Y2MnCrO6 (P-6m2)

This crystal was derived from Y2MnFeO6 (P-6m2; itself made from YMnO3 by substitution) by replacing Fe by Cr.

We optimised the atoms and lattice with plane-wave PBEsol, keeping the symmetry. We then ran r2SCAN on the result. For comparison we relaxed it with the machine-learned potential MACE-MPA-0.

Computing times, on virtual CPUs of a shared Intel Xeon (Granite Rapids) server
Method | k-points | One run
PBEsol | 10×10×3 | 2 min on 1 CPU
r2SCAN | 10×10×3 | 5.1 min on 2 CPUs
MACE-MPA-0 | n/a | under 1 s on 1 CPU
One run is the wall time to compute the 10-atom cell from scratch, at fixed geometry with those k-points, plus any analysis of its bands, orbitals and charges, which differs between methods.

A machine-learned potential finds that this structure, once disturbed, distorts and gains at least 16 meV per atom. PBEsol often misses the gap of magnetic compounds like this one. The formation energy's elemental references include antiferromagnetic fcc Mn. Bulk Y2MnCrO6 was computed with parallel spins. At its relaxed geometry under PBEsol, the lower of two antiparallel starts ends within 15 meV per magnetic atom, so the true order is left open.

data_Y2MnCrO6
_symmetry_space_group_name_H-M 'P-6m2'
_symmetry_Int_Tables_number 187
_cell_length_a 3.506
_cell_length_b 3.506
_cell_length_c 11.498
_cell_angle_alpha 90
_cell_angle_beta 90
_cell_angle_gamma 120
loop_
_atom_site_label
_atom_site_fract_x
_atom_site_fract_y
_atom_site_fract_z
O1 0.3333 0.6667 0.1666
O2 0.6667 0.3333 0.3386
O3 0 0 0
O4 0 0 0.5
Mn1 0.6667 0.3333 0.5
Cr1 0.3333 0.6667 0
Y1 0 0 0.2514

Property | Method and value
Formation energy (eV/atom) | PBEsol gives −2.681
Spin moment per atom (μB) | PBEsol gives 0.70, r2SCAN gives 0.70
Volume per atom (Å³) | PBEsol gives 12.24, MACE-MPA-0 gives 12.97
Bulk modulus (GPa) | MACE-MPA-0 gives 156

It has no band gap in PBEsol, and the states at the Fermi level are mainly Cr d.

At 0 K, MACE-MPA-0 finds it unstable, with imaginary vibration in a supercell of 40 atoms (down to 117i cm⁻¹).